Relaxed structures: MoSeTe

In MoSeTe, one Te atom in 8 was replaced by P, As or Sb. All runs used one cell of 24 atoms, in which the atoms and the lattice relaxed.

As substituting for Te in MoSeTe (P-6m2), 1 in 8, relaxed in rev-vdW-DF2 (VASP):
{"group": "P3m1", "cell": {"a": 6.748, "c": 13.61}, "sites": [["As", "1a", 0, 0, 0.8702], ["Mo", "1a", 0, 0, 0.5004], ["Mo", "1b", "1/3", "2/3", 0.9981], ["Mo", "3d", 0.3257, 0.1629, 0.9983], ["Mo", "3d", 0.5001, 0.0003, 0.5007], ["Se", "1b", "1/3", "2/3", 0.3793], ["Se", "1b", "1/3", "2/3", 0.622], ["Se", "3d", 0.3324, 0.1662, 0.6224], ["Se", "3d", 0.3337, 0.1668, 0.3792], ["Te", "1a", 0, 0, 0.1398], ["Te", "3d", 0.5002, 0.0004, 0.1368], ["Te", "3d", 0.5005, 0.001, 0.8594]]}

Sb substituting for Te in MoSeTe (P-6m2), 1 in 8, relaxed in rev-vdW-DF2 (VASP):
{"group": "P3m1", "cell": {"a": 6.774, "c": 13.655}, "sites": [["Mo", "1a", 0, 0, 0.5002], ["Mo", "1b", "1/3", "2/3", 0.0001], ["Mo", "3d", 0.3295, 0.1647, 0.0011], ["Mo", "3d", 0.5, 0, 0.4999], ["Sb", "1a", 0, 0, 0.854], ["Se", "1b", "1/3", "2/3", 0.3792], ["Se", "1b", "1/3", "2/3", 0.6209], ["Se", "3d", 0.3332, 0.1666, 0.3792], ["Se", "3d", 0.3336, 0.1668, 0.6209], ["Te", "1a", 0, 0, 0.1395], ["Te", "3d", 0.5002, 0.0005, 0.8624], ["Te", "3d", 0.5004, 0.0008, 0.1385]]}
